BaMoBiO6 (P312)

This crystal was derived from BaMoSbO6 (P312) by replacing Sb by Bi.

Method
The geometry is from r2SCAN (VASP, 520 eV cutoff) under symmetry constraints. Single-point runs followed with the hybrid HSE06 (VASP). Values from the machine-learned potential PET-OMat-S follow a separate relaxation.

Computing times, on virtual CPUs of a shared Intel Xeon server
Method | k-points | One run
r2SCAN (VASP) | 7×7×6 | not given
r2SCAN (GPAW) | 7×7×6 | 4.6 min on 8 CPUs
MN12-L (VASP) | 7×7×6 | not given
LAK (VASP) | 7×7×6 | not given
HSE06 (VASP) | 6×6×6 | not given
PET-OMat-S | n/a | under 1 s on 1 CPU
One run is the wall time to compute the 9-atom cell from scratch, at fixed geometry with those k-points, plus any analysis of its bands, orbitals and charges, which differs between methods. HSE06 (VASP) takes its exact exchange from every second k-point along each axis.

A machine-learned potential finds that this structure, once disturbed, distorts and gains at least 25 meV per atom. HSE06 tends to make a metal's bands too wide and its moments too large, so a GGA is often nearer to measurement. The density of states is a broadened average over interpolated bands, and can be 20% or more from the value at the Fermi level itself.

Structure
data_BaMoBiO6
_symmetry_space_group_name_H-M 'P312'
_symmetry_Int_Tables_number 149
_cell_length_a 5.591
_cell_length_b 5.591
_cell_length_c 5.541
_cell_angle_alpha 90
_cell_angle_beta 90
_cell_angle_gamma 120
loop_
_atom_site_label
_atom_site_fract_x
_atom_site_fract_y
_atom_site_fract_z
O1 0.0339 0.6228 0.2943
Mo1 0.3333 0.6667 0.5
Bi1 0.6667 0.3333 0.5
Ba1 0 0 0

Stability
At 0 K, PET-OMat-S finds it unstable, with imaginary vibration in a supercell of 72 atoms (down to 450i cm⁻¹).

Properties
Formation energy (eV/atom): r2SCAN gives −2.050
Volume per atom (Å³): r2SCAN gives 16.67, PET-OMat-S gives 17.44
Bulk modulus (GPa): PET-OMat-S gives 71
Density of states at E_F (states/eV per atom): r2SCAN gives 0.30, HSE06 gives 0.17

It has no band gap in r2SCAN. It has none in HSE06 either.